Relaxed structures: TaWMoSe6

One point defect at a time was put into TaWMoSe6: Se vacancy (site 1 of 6); Mo-on-Se antisite (site 3 of 6); Se vacancy (site 4 of 6). The perfect cell has 27 atoms. Its lattice was held, and the atoms relaxed.

TaWMoSe6 (Cm), relaxed in r2SCAN+rVV10:
{"group": "Cm", "cell": {"a": 13.002, "b": 3.36, "c": 10.094, "beta": 121.03}, "sites": [["Mo", "2a", 0.2798, 0.5, 0.5596], ["Se", "2a", 0.0031, 0, 0.7509], ["Se", "2a", 0.1105, 0, 0.4757], ["Se", "2a", 0.1691, 0.5, 0.0788], ["Se", "2a", 0.2757, 0.5, 0.8068], ["Se", "2a", 0.3369, 0, 0.419], ["Se", "2a", 0.4376, 0, 0.136], ["Ta", "2a", 0.1093, 0, 0.2197], ["W", "2a", 0.4433, 0, 0.8871]]}

A neutral Se vacancy (site 1 of 6) in TaWMoSe6 (Cm), 27-atom cell, relaxed in r2SCAN+rVV10:
26
Lattice="6.5004 -5.0403 0.0693 6.5004 5.0403 0.0693 -5.2956 0 8.5929" pbc="T T T"
W 6.548 0 0.943
W 6.633 -3.335 1.035
W 6.633 3.335 1.035
Se 8.367 -1.622 1.661
Se 1.875 0 1.703
Se 8.367 1.622 1.661
Se 5.133 -1.663 2.215
Se 5.133 1.663 2.215
Se 11.662 0 2.294
Mo 7.074 -1.677 3.861
Mo 0.545 0 3.865
Mo 7.074 1.677 3.861
Se 2.299 -1.656 4.634
Se 8.82 0 4.617
Se 2.299 1.656 4.634
Se 5.571 -3.335 5.108
Se 5.615 0 5.079
Se 5.571 3.335 5.108
Ta 0.929 -1.544 6.83
Ta 0.929 1.544 6.83
Ta 7.512 0 6.853
Se 2.727 -3.262 7.497
Se 2.727 3.262 7.497
Se 5.94 -1.694 8.004
Se -0.749 0 7.973
Se 5.94 1.694 8.004

A neutral Se vacancy (site 1 of 6) in TaWMoSe6 (Cm), 27-atom cell, relaxed in rVV10:
26
Lattice="6.5302 -5.1152 0.0785 6.5302 5.1152 0.0785 -5.309 0 8.711" pbc="T T T"
W 6.583 0 0.95
W 6.664 -3.382 1.059
W 6.664 3.382 1.059
Se 8.432 -1.645 1.693
Se 1.907 0 1.727
Se 8.432 1.645 1.693
Se 5.141 -1.684 2.257
Se 11.695 0 2.344
Se 5.141 1.684 2.257
Mo 7.114 -1.703 3.929
Mo 0.554 0 3.92
Mo 7.114 1.703 3.929
Se 2.341 -1.676 4.711
Se 8.892 0 4.691
Se 2.341 1.676 4.711
Se 5.583 -3.387 5.193
Se 5.624 0 5.161
Se 5.583 3.387 5.193
Ta 0.941 -1.564 6.933
Ta 0.941 1.564 6.933
Ta 7.556 0 6.954
Se 2.769 -3.31 7.602
Se 2.769 3.31 7.602
Se 5.955 -1.717 8.129
Se -0.775 0 8.089
Se 5.955 1.717 8.129

A neutral Mo-on-Se antisite (site 3 of 6) in TaWMoSe6 (Cm), 27-atom cell, relaxed in r2SCAN+rVV10:
27
Lattice="6.5004 -5.0403 0.0693 6.5004 5.0403 0.0693 -5.2956 0 8.5929" pbc="T T T"
W 6.633 -3.36 1.017
W 6.652 -0.004 1.049
W 6.652 3.365 1.049
Se 1.902 0.041 1.711
Se 8.403 -1.721 1.78
Se 8.42 1.68 1.751
Se 5.143 -1.69 2.191
Se 5.177 1.68 2.229
Se 11.644 0.01 2.26
Mo 7.017 -1.763 3.927
Mo 0.517 0.083 3.858
Mo 7.08 1.68 3.882
Mo 2.32 1.68 4.53
Se 2.313 -1.613 4.589
Se 8.813 -0.067 4.658
Se 5.392 -3.36 5.086
Se 5.555 0.026 5.093
Se 5.555 3.334 5.093
Ta 0.894 1.68 6.677
Ta 0.941 -1.69 6.773
Ta 7.442 0.01 6.843
Se 2.751 -3.36 7.491
Se 2.729 0.011 7.467
Se 2.729 3.349 7.467
Se 5.923 -1.662 8.039
Se -0.577 -0.018 7.97
Se 5.91 1.68 8.03

A neutral Mo-on-Se antisite (site 3 of 6) in TaWMoSe6 (Cm), 27-atom cell, relaxed in rVV10:
27
Lattice="6.5302 -5.1152 0.0785 6.5302 5.1152 0.0785 -5.309 0 8.711" pbc="T T T"
W 6.668 -3.41 1.046
W 6.681 -0.006 1.074
W 6.681 3.416 1.074
Se 1.94 0.037 1.735
Se 8.47 -1.742 1.813
Se 8.481 1.705 1.789
Se 5.145 -1.716 2.235
Se 11.675 0.011 2.313
Se 5.174 1.705 2.273
Mo 0.525 0.078 3.917
Mo 7.055 -1.784 3.995
Mo 7.111 1.705 3.951
Mo 2.348 1.705 4.55
Se 2.347 -1.648 4.659
Se 8.878 -0.057 4.737
Se 5.403 -3.41 5.171
Se 5.559 0.027 5.185
Se 5.559 3.383 5.185
Ta 0.93 1.705 6.756
Ta 0.953 -1.712 6.876
Ta 7.483 0.007 6.955
Se 2.795 -3.41 7.602
Se 2.779 0.008 7.582
Se 2.779 3.402 7.582
Se -0.587 -0.009 8.081
Se 5.943 -1.696 8.16
Se 5.924 1.705 8.161

A neutral Se vacancy (site 4 of 6) in TaWMoSe6 (Cm), 27-atom cell, relaxed in r2SCAN+rVV10:
26
Lattice="6.5004 -5.0403 0.0693 6.5004 5.0403 0.0693 -5.2956 0 8.5929" pbc="T T T"
W 6.62 -3.338 1.032
W 6.62 3.338 1.032
W 6.66 0 1.092
Se 1.851 0 1.704
Se 8.423 -1.709 1.754
Se 8.423 1.709 1.754
Se 5.133 -1.663 2.228
Se 5.133 1.663 2.228
Se 11.639 0 2.276
Mo 7.057 -1.751 3.827
Mo 0.511 0 3.844
Mo 7.057 1.751 3.827
Se 2.316 -1.653 4.533
Se 2.316 1.653 4.533
Se 8.528 0 4.702
Se 5.522 -3.324 5.076
Se 5.522 3.324 5.076
Ta 0.954 -1.701 6.704
Ta 0.954 1.701 6.704
Ta 7.557 0 6.995
Se 2.794 -3.335 7.533
Se 2.723 0 7.501
Se 2.794 3.335 7.533
Se 5.92 -1.673 7.993
Se -0.536 0 7.951
Se 5.92 1.673 7.993

A neutral Se vacancy (site 4 of 6) in TaWMoSe6 (Cm), 27-atom cell, relaxed in rVV10:
26
Lattice="6.5302 -5.1152 0.0785 6.5302 5.1152 0.0785 -5.309 0 8.711" pbc="T T T"
W 6.639 -3.404 1.071
W 6.682 0 1.101
W 6.639 3.404 1.071
Se 1.883 0 1.731
Se 8.469 -1.727 1.799
Se 8.469 1.727 1.799
Se 5.143 -1.672 2.297
Se 11.649 0 2.341
Se 5.143 1.672 2.297
Mo 7.104 -1.698 3.937
Mo 0.507 0 3.891
Mo 7.104 1.698 3.937
Se 2.337 -1.696 4.609
Se 2.337 1.696 4.609
Se 8.808 0 4.727
Se 5.54 -3.344 5.157
Se 5.54 3.344 5.157
Ta 0.961 -1.718 6.821
Ta 0.961 1.718 6.821
Ta 7.563 0 6.963
Se 2.798 -3.408 7.631
Se 2.773 0 7.609
Se 2.798 3.408 7.631
Se 5.938 -1.684 8.106
Se -0.573 0 8.072
Se 5.938 1.684 8.106
